Relaxed structures: SnO2

One point defect at a time was put into SnO2: Sn vacancy; Li interstitial. The perfect cell has 24 atoms. Its lattice was held, and the atoms relaxed.

A neutral Sn vacancy in SnO2 (P42/mnm), 24-atom cell, spin-polarized, relaxed in PBE (VASP):
{"group": "Immm", "cell": {"a": 6.833, "b": 6.833, "c": 12.971}, "sites": [["O", "4e", 0.1948, 0, 0], ["O", "4f", 0.1827, 0, 0.5], ["O", "8l", 0, 0.2982, 0.1326], ["O", "8l", 0, 0.3071, 0.3748], ["O", "8m", 0.1946, 0, 0.2501], ["Sn", "2b", 0, 0.5, 0.5], ["Sn", "4i", 0, 0, 0.1231], ["Sn", "4i", 0, 0, 0.3727], ["Sn", "4j", 0, 0.5, 0.2481]]}

A neutral Li interstitial in SnO2 (P42/mnm), 24-atom cell, relaxed in PBE (VASP):
{"group": "I-4", "cell": {"a": 6.833, "c": 12.971}, "sites": [["Li", "2b", 0, 0, 0.5], ["O", "8g", 0.0481, 0.7492, 0.811], ["O", "8g", 0.0525, 0.756, 0.559], ["O", "8g", 0.0592, 0.7546, 0.0636], ["O", "8g", 0.061, 0.7495, 0.3133], ["Sn", "8g", 0.2361, 0.7596, 0.9346], ["Sn", "8g", 0.2435, 0.2448, 0.3125]]}
